Crystal record: TlGa2As3 (I-4m2)

TlGa2As3 was modelled from TlIn2P3 (I-4m2; itself made from InP by substitution) by replacing In by Ga, then replacing P by As.

We optimised the atoms and lattice with plane-wave PBE in VASP, keeping the symmetry. For comparison we relaxed it with the machine-learned potential PET-OMat-S.

Computing times, on virtual CPUs of a shared server
Method | k-points | One run
PBE (VASP) | 10×10×10 | 4.1 min on 2 CPUs
PET-OMat-S | n/a | under 1 s on 1 CPU
One run is the wall time to compute the 6-atom cell from scratch, at fixed geometry with those k-points, plus any analysis of its bands, orbitals and charges, which differs between methods.

The crystal is tetragonal (I-4m2). Its primitive cell in extended XYZ format, in Å:
6
Lattice="0 -4.1865 0 -4.1865 0 0 2.0933 -2.0933 -9.0098" pbc="T T T"
As -2.093 -4.187 -1.712
As 0 -2.093 -4.505
As -2.093 -4.187 -7.297
Ga 0 -4.187 -5.912
Ga -2.093 -2.093 -3.098
Tl 0 0 0

Tl has 4 As at 2.70 Å; Ga has 4 As at 2.51 to 2.52 Å.

Method | Formation energy (eV/atom) | Volume per atom (Å³) | Bulk modulus (GPa) | Highest TO phonon at Γ (cm⁻¹)
PBE | −0.165 | 26.32 | n/a | n/a
PET-OMat-S | −0.157 | 26.38 | 53 | 237

It has no band gap in PBE.

At 0 K, local-orbital LDA in the program CP2K finds no imaginary vibration at the zone centre.